Computed properties of Zr3TiO6S2 (Pm)

Zr3TiO6S2 was built from Zr3TiO6Se2 (Pm; itself made from ZrO2 by substitution) by replacing Se by S.

VASP relaxed the cell in r2SCAN, with PBE PAW potentials (O, S, Ti_sv, Zr_sv), a 520 eV cutoff, Gaussian smearing of 0.1 eV. A copy was also relaxed with PBE (VASP) and the machine-learned potential SevenNet-l3i5.

Computing times, on virtual CPUs of a shared server
Method | k-points | One run
r2SCAN (VASP) | 6×9×4 | not given
r2SCAN (GPAW) | 6×9×4 | 15 min on 8 CPUs
PBE (VASP) | 6×9×4 | not given
rSCAN (VASP) | 6×9×4 | not given
SevenNet-l3i5 | n/a | under 1 s on 1 CPU
One run is the wall time to compute the 12-atom cell from scratch, at fixed geometry with those k-points, plus any analysis of its bands, orbitals and charges, which differs between methods.

A machine-learned potential finds that this structure, once disturbed, distorts and gains at least 15 meV per atom. The formation energy's elemental references include the S8 molecule.

The crystal is monoclinic (Pm). Its primitive cell in fractional coordinates:
a, b, c = 5.648, 3.491, 8.783 Å; α, β, γ = 90°, 89.37°, 90°
O 0.7548 0 0.6575
O 0.3952 0 0.8277
O 0.3496 0.5 0.0848
O 0.5708 0 0.2781
O 0.1226 0 0.2564
O 0.6884 0.5 0.4522
Ti 0.414 0.5 0.2971
S 0.8656 0.5 0.9487
S 0.199 0.5 0.5361
Zr 0.1806 0 0.0132
Zr 0.5825 0.5 0.7211
Zr 0.8768 0 0.4273

Ti has 6 O at 1.90 to 2.43 and 1 S at 2.41 Å.

Property | Method and value
Band gap (eV) | r2SCAN gives 1.87, PBE gives 1.59
Formation energy (eV/atom) | r2SCAN gives −3.066, PBE gives −2.762, SevenNet-l3i5 gives −2.680
Volume per atom (Å³) | r2SCAN gives 14.43, PBE gives 14.69, SevenNet-l3i5 gives 14.79

In r2SCAN the gap is indirect; the valence edge is mainly S p; the conduction edge is mainly Ti d.

At 0 K, SevenNet-l3i5 finds it unstable, with imaginary vibration at the zone centre (down to 100i cm⁻¹).